Relaxed structures: Sr2Ag3Zn

In Sr2Ag3Zn, one Zn atom in 6 was replaced by Mg or Ga. All runs used one cell of 36 atoms, in which the atoms and the lattice relaxed.

Mg substituting for Zn in Sr2Ag3Zn (Fmmm), 1 in 6, relaxed in r2SCAN:
{"group": "Fmm2", "cell": {"a": 9.366, "b": 25.175, "c": 16.242}, "sites": [["Ag", "4a", 0, 0, 0.4941], ["Ag", "4a", 0, 0, 0.8337], ["Ag", "8c", 0, 0.1622, 0.9954], ["Ag", "8c", 0, 0.1706, 0.3378], ["Ag", "8d", 0.2411, 0, 0.2525], ["Ag", "8d", 0.2495, 0, 0.083], ["Ag", "16e", 0.2421, 0.1697, 0.7521], ["Ag", "16e", 0.243, 0.1655, 0.5812], ["Mg", "4a", 0, 0, 0.0001], ["Sr", "8b", 0.25, 0.25, 0.4198], ["Sr", "8c", 0, 0.0837, 0.6675], ["Sr", "8c", 0, 0.0863, 0.172], ["Sr", "8c", 0, 0.2489, 0.164], ["Sr", "16e", 0.2431, 0.0852, 0.4133], ["Zn", "4a", 0, 0, 0.3332], ["Zn", "8c", 0, 0.1672, 0.5001], ["Zn", "8c", 0, 0.1686, 0.834]]}

Mg substituting for Zn in Sr2Ag3Zn (Fmmm), 1 in 6, relaxed in PBEsol:
{"group": "Fmm2", "cell": {"a": 9.301, "b": 24.483, "c": 16.132}, "sites": [["Ag", "4a", 0, 0, 0.4941], ["Ag", "4a", 0, 0, 0.8339], ["Ag", "8c", 0, 0.1609, 0.9955], ["Ag", "8c", 0, 0.1721, 0.3376], ["Ag", "8d", 0.2415, 0, 0.2522], ["Ag", "8d", 0.25, 0, 0.0829], ["Ag", "16e", 0.2424, 0.1713, 0.7521], ["Ag", "16e", 0.2434, 0.164, 0.5814], ["Mg", "4a", 0, 0, 0.0006], ["Sr", "8b", 0.25, 0.25, 0.422], ["Sr", "8c", 0, 0.0835, 0.6685], ["Sr", "8c", 0, 0.0864, 0.1731], ["Sr", "8c", 0, 0.2487, 0.162], ["Sr", "16e", 0.243, 0.0852, 0.4122], ["Zn", "4a", 0, 0, 0.3332], ["Zn", "8c", 0, 0.1659, 0.5002], ["Zn", "8c", 0, 0.17, 0.8338]]}

Mg substituting for Zn in Sr2Ag3Zn (Fmmm), 1 in 6, relaxed in HSE06:
{"group": "Fmm2", "cell": {"a": 9.51, "b": 25.28, "c": 16.507}, "sites": [["Ag", "4a", 0, 0, 0.1657], ["Ag", "4a", 0, 0, 0.5055], ["Ag", "8c", 0, 0.1622, 0.0044], ["Ag", "8c", 0, 0.1708, 0.6625], ["Ag", "8d", 0.2419, 0, 0.7478], ["Ag", "8d", 0.2489, 0, 0.9172], ["Ag", "16e", 0.2426, 0.1701, 0.248], ["Ag", "16e", 0.2435, 0.1651, 0.4187], ["Mg", "4a", 0, 0, 0.9998], ["Sr", "8b", 0.25, 0.25, 0.0797], ["Sr", "8c", 0, 0.0835, 0.3322], ["Sr", "8c", 0, 0.0862, 0.828], ["Sr", "8c", 0, 0.2488, 0.8365], ["Sr", "16e", 0.2436, 0.0851, 0.5869], ["Zn", "4a", 0, 0, 0.6667], ["Zn", "8c", 0, 0.1669, 0.5], ["Zn", "8c", 0, 0.1691, 0.1661]]}

Ga substituting for Zn in Sr2Ag3Zn (Fmmm), 1 in 6, relaxed in r2SCAN:
{"group": "Fmm2", "cell": {"a": 9.333, "b": 25.113, "c": 16.199}, "sites": [["Ag", "4a", 0, 0, 0.162], ["Ag", "4a", 0, 0, 0.5042], ["Ag", "8c", 0, 0.1661, 0.6621], ["Ag", "8c", 0, 0.1667, 0.0046], ["Ag", "8d", 0.2425, 0, 0.9188], ["Ag", "8d", 0.2432, 0, 0.748], ["Ag", "16e", 0.2424, 0.1671, 0.4187], ["Ag", "16e", 0.2425, 0.1667, 0.2478], ["Ga", "4a", 0, 0, 0.0002], ["Sr", "8b", 0.25, 0.25, 0.0834], ["Sr", "8c", 0, 0.0818, 0.3333], ["Sr", "8c", 0, 0.084, 0.834], ["Sr", "8c", 0, 0.249, 0.8333], ["Sr", "16e", 0.2492, 0.083, 0.083], ["Zn", "4a", 0, 0, 0.6663], ["Zn", "8c", 0, 0.1666, 0.5003], ["Zn", "8c", 0, 0.1671, 0.1666]]}

Ga substituting for Zn in Sr2Ag3Zn (Fmmm), 1 in 6, relaxed in PBEsol:
{"group": "Fmm2", "cell": {"a": 9.269, "b": 24.442, "c": 16.075}, "sites": [["Ag", "4a", 0, 0, 0.162], ["Ag", "4a", 0, 0, 0.504], ["Ag", "8c", 0, 0.1659, 0.0043], ["Ag", "8c", 0, 0.1666, 0.6623], ["Ag", "8d", 0.2424, 0, 0.9191], ["Ag", "8d", 0.2436, 0, 0.7482], ["Ag", "16e", 0.2428, 0.1671, 0.2478], ["Ag", "16e", 0.2429, 0.1668, 0.4187], ["Ga", "4a", 0, 0, 0.0002], ["Sr", "8b", 0.25, 0.25, 0.0829], ["Sr", "8c", 0, 0.0817, 0.3332], ["Sr", "8c", 0, 0.0843, 0.8333], ["Sr", "8c", 0, 0.2489, 0.8337], ["Sr", "16e", 0.2499, 0.0831, 0.5835], ["Zn", "4a", 0, 0, 0.6666], ["Zn", "8c", 0, 0.1666, 0.5001], ["Zn", "8c", 0, 0.1672, 0.1664]]}

Ga substituting for Zn in Sr2Ag3Zn (Fmmm), 1 in 6, relaxed in HSE06:
{"group": "Fmm2", "cell": {"a": 9.485, "b": 25.191, "c": 16.463}, "sites": [["Ag", "4a", 0, 0, 0.4962], ["Ag", "4a", 0, 0, 0.8383], ["Ag", "8c", 0, 0.1658, 0.3376], ["Ag", "8c", 0, 0.1667, 0.9958], ["Ag", "8d", 0.2419, 0, 0.0808], ["Ag", "8d", 0.2437, 0, 0.2518], ["Ag", "16e", 0.243, 0.1671, 0.5814], ["Ag", "16e", 0.243, 0.1664, 0.7521], ["Ga", "4a", 0, 0, 0.9996], ["Sr", "8b", 0.25, 0.25, 0.4164], ["Sr", "8c", 0, 0.0815, 0.6666], ["Sr", "8c", 0, 0.0839, 0.1656], ["Sr", "8c", 0, 0.2489, 0.1669], ["Sr", "16e", 0.2488, 0.0828, 0.9172], ["Zn", "4a", 0, 0, 0.3337], ["Zn", "8c", 0, 0.1664, 0.4996], ["Zn", "8c", 0, 0.1669, 0.8336]]}
